Magnetic moments of TbV6Ge6 (P6/mmm)

The starting structure is that of ScMn6GaGe5 (P-6m2), with Sc replaced by Tb, Mn replaced by V, and Ga replaced by Ge.

Method
VASP relaxed the atoms and the lattice in PBE, with PBE PAW potentials (V_pv, Ge_d, Tb_3), a 520 eV cutoff, Gaussian smearing of 0.1 eV and 6×6×3 k-points along the computed cell's own vectors. The spins are collinear and spin–orbit coupling is left out, so no moment has an orbital part. An atom's moment is the part within a sphere round it, so the atoms' moments needn't add up to the cell's.

Computing times, on virtual CPUs of a shared Intel Xeon server
Method | k-points | Work | Runs | Total CPU time
PBE (VASP) | 6×6×3 | 1 cell of 13 atoms, relaxed | 5 | 3.5 h
A total includes any relaxation, mostly from another method's geometry, and further runs for band edges, spin states, other properties or references, whose cells and meshes can differ.

The 4f electrons of Tb are frozen in the core, as in Tb³⁺, so no computed moment includes theirs. By Hund's rules the free ion has 9 μB, from spin and orbit together, and a crystal's field can lower that. The PBE formation energy is against the pure elements, each relaxed by the same method, and has no fitted corrections. In a test on known compounds, such values lay typically 0.05 eV per atom from measured enthalpies, and over 0.18 in one case of ten. It doesn't show whether the crystal is stable against other compounds.

Structure
The crystal is hexagonal (P6/mmm). Its 13-atom cell in POSCAR format:
TbV6Ge6
1.0
5.259 0 0
-2.6295 4.5545 0
0 0 8.4775
V Ge Tb
6 6 1
Direct
0.5 0 0.7484
0 0.5 0.7484
0.5 0.5 0.7484
0.5 0 0.2516
0 0.5 0.2516
0.5 0.5 0.2516
0.6667 0.3333 0.5
0.3333 0.6667 0
0.6667 0.3333 0
0 0 0.6593
0 0 0.3407
0.3333 0.6667 0.5
0 0 0

Spin moments in μB, without the 4f electrons of Tb, in the same order of atoms:
PBE: 0.00 0.00 0.00 0.00 0.00 0.00 0.00 0.00 0.00 0.00 0.00 0.00 0.00

Results
Net spin moment of the 13-atom cell, without the 4f electrons of Tb: PBE gives 0.00 μB
Formation energy: PBE gives −0.437 eV/atom
Volume: PBE gives 15.62 Å³ per atom

In PBE the state given has no atom with a moment of 0.1 μB or more, and no gap or one of under 0.1 eV. Its spins started with sizes of 2.5 μB on V. The crystal was first relaxed from a start with parallel spins, and two other patterns of signs were then tried at that geometry. Both ended with much the same moments as the first. An order that wasn't tried may lie lower. The relaxation kept the symmetry of the atoms and their starting spins. Any distortions of under 0.02 Å were then averaged out.